Relaxed structures: CsTlBr2

One point defect at a time was put into CsTlBr2: Cs vacancy; Cs-on-Tl antisite; Tl interstitial. The perfect cell has 28 atoms. Its lattice was held, and the atoms relaxed.

A neutral Cs vacancy in CsTlBr2 (R-3m), 28-atom cell, spin-polarized, relaxed in r2SCAN:
{"group": "R-3", "cell": {"a": 13.083, "c": 24.192}, "sites": [["Br", "6c", 0, 0, 0.2438], ["Br", "18f", 0.0494, 0.8084, 0.4259], ["Br", "18f", 0.0546, 0.8, 0.9015], ["Cs", "18f", 0.0523, 0.8068, 0.6651], ["Tl", "3b", 0, 0, 0.5], ["Tl", "18f", 0.0474, 0.8146, 0.1647]]}

A neutral Cs vacancy in CsTlBr2 (R-3m), 28-atom cell, spin-polarized, relaxed in PBEsol:
{"group": "R-3", "cell": {"a": 12.855, "c": 23.757}, "sites": [["Br", "6c", 0, 0, 0.2434], ["Br", "18f", 0.0492, 0.8084, 0.426], ["Br", "18f", 0.0548, 0.8002, 0.9015], ["Cs", "18f", 0.0522, 0.8067, 0.6652], ["Tl", "3b", 0, 0, 0.5], ["Tl", "18f", 0.0478, 0.815, 0.1646]]}

A neutral Cs-on-Tl antisite in CsTlBr2 (R-3m), 28-atom cell, relaxed in r2SCAN:
{"group": "R-3", "cell": {"a": 13.083, "c": 24.192}, "sites": [["Br", "6c", 0, 0, 0.2419], ["Br", "18f", 0.0439, 0.8079, 0.9089], ["Br", "18f", 0.0556, 0.8027, 0.4221], ["Cs", "3a", 0, 0, 0], ["Cs", "3b", 0, 0, 0.5], ["Cs", "18f", 0.0546, 0.8162, 0.6659], ["Tl", "18f", 0.0433, 0.8084, 0.1666]]}

A neutral Cs-on-Tl antisite in CsTlBr2 (R-3m), 28-atom cell, relaxed in PBEsol:
{"group": "R-3", "cell": {"a": 12.855, "c": 23.757}, "sites": [["Br", "6c", 0, 0, 0.2418], ["Br", "18f", 0.044, 0.8079, 0.9088], ["Br", "18f", 0.0554, 0.8024, 0.4223], ["Cs", "3a", 0, 0, 0], ["Cs", "3b", 0, 0, 0.5], ["Cs", "18f", 0.0544, 0.816, 0.6659], ["Tl", "18f", 0.0434, 0.8085, 0.1666]]}

A neutral Tl interstitial in CsTlBr2 (R-3m), 28-atom cell, spin-polarized, relaxed in r2SCAN:
29
Lattice="4.945 5.71 8.0641 -7.4175 1.4275 8.0641 2.4725 -7.1375 8.0641" pbc="T T T"
Tl 1.167 -2.376 4.522
Br -0.371 0.026 5.986
Cs 2.196 1.287 7.993
Cs 0.215 -3.098 8.119
Cs -2.684 1.47 8.124
Br 4.781 2.466 9.945
Br -5.286 2.999 10.211
Br 0.061 -5.937 10.278
Br -2.101 -1.667 10.257
Br -0.08 2.786 10.299
Br 2.432 -1.402 10.411
Tl -3.631 0.741 11.722
Tl 2.4 4.086 12.107
Tl -2.314 -4.441 12.161
Tl 2.322 -4.315 12.161
Tl 4.925 -0.133 12.165
Tl 0.066 -0.005 12.206
Tl -2.459 4.226 12.155
Br 4.858 -2.96 13.906
Br 0.037 5.486 13.907
Br -0.05 -2.818 14.046
Br 2.541 1.3 14.016
Br -4.589 -3.192 14.115
Br -2.325 1.615 14.369
Cs -2.495 6.838 16.124
Cs 2.474 -1.521 16.197
Cs -2.442 -1.319 16.268
Cs 0.263 2.797 16.321
Br 0.091 -0.082 18.489

A neutral Tl interstitial in CsTlBr2 (R-3m), 28-atom cell, spin-polarized, relaxed in PBEsol:
29
Lattice="4.8589 5.6106 7.9191 -7.2884 1.4026 7.9191 2.4295 -7.0132 7.9191" pbc="T T T"
Tl 1.137 -2.338 4.425
Br -0.359 0.027 5.854
Cs 2.147 1.268 7.843
Cs 0.199 -3.04 7.968
Cs -2.623 1.433 7.976
Br 4.687 2.424 9.747
Br -5.17 2.936 10.038
Br 0.064 -5.824 10.094
Br -2.066 -1.646 10.086
Br -0.081 2.732 10.119
Br 2.383 -1.372 10.22
Tl -3.55 0.726 11.524
Tl -2.273 -4.379 11.944
Tl 2.285 -4.224 11.94
Tl 4.84 -0.11 11.949
Tl 2.367 4.004 11.882
Tl -2.419 4.136 11.941
Tl 0.049 0.004 11.989
Br 4.774 -2.899 13.655
Br 0.044 5.384 13.661
Br -0.049 -2.779 13.79
Br 2.49 1.283 13.759
Br -4.52 -3.126 13.854
Br -2.284 1.59 14.13
Cs -2.445 6.729 15.831
Cs 2.43 -1.493 15.909
Cs -2.401 -1.305 15.98
Cs 0.26 2.747 16.038
Br 0.086 -0.084 18.164
